Crystal record: HfZr3Si2Ge2 (Pm)

This crystal was modelled from HfTi3Si2Ge2 (Pm; itself made from TiSi by substitution) by replacing Ti by Zr.

PBE: plane-wave DFT (Quantum ESPRESSO), gave the structure
PET-MAD-S 1.6: machine-learned potential, relaxed for itself

Computing times, on virtual CPUs of a shared server
Method | k-points | One run
PBE (Quantum ESPRESSO) | 7×10×6 | 2.7 min on 16 CPUs
PET-MAD-S 1.6 | n/a | 1 s on 1 CPU
One run is the wall time to compute the 8-atom cell from scratch, at fixed geometry with those k-points, plus any analysis of its bands, orbitals and charges, which differs between methods.

The density of states is a broadened average over interpolated bands, and can be 20% or more from the value at the Fermi level itself.

data_HfZr3Si2Ge2
_symmetry_space_group_name_H-M 'Pm'
_symmetry_Int_Tables_number 6
_cell_length_a 5.357
_cell_length_b 3.862
_cell_length_c 7.041
_cell_angle_alpha 90
_cell_angle_beta 90.08
_cell_angle_gamma 90
loop_
_atom_site_label
_atom_site_fract_x
_atom_site_fract_y
_atom_site_fract_z
Si1 0.3467 0 0.2955
Si2 0.8477 0.5 0.7052
Zr1 0.8267 0 0.4299
Zr2 0.3258 0.5 0.5709
Zr3 0.5694 0.5 0.0764
Ge1 0.5537 0 0.7956
Ge2 0.0544 0.5 0.2037
Hf1 0.0695 0 0.9227

Method | Formation energy (eV/atom) | Volume per atom (Å³) | Bulk modulus (GPa) | Density of states at E_F (states/eV per atom)
PBE | −0.831 | 18.21 | n/a | 0.23
PET-MAD-S 1.6 | −0.881 | 18.04 | 125 | n/a

It has no band gap in PBE, and the states at the Fermi level are mainly Zr d.

At 0 K, PET-MAD-S 1.6 finds no imaginary vibration in a supercell of 32 atoms.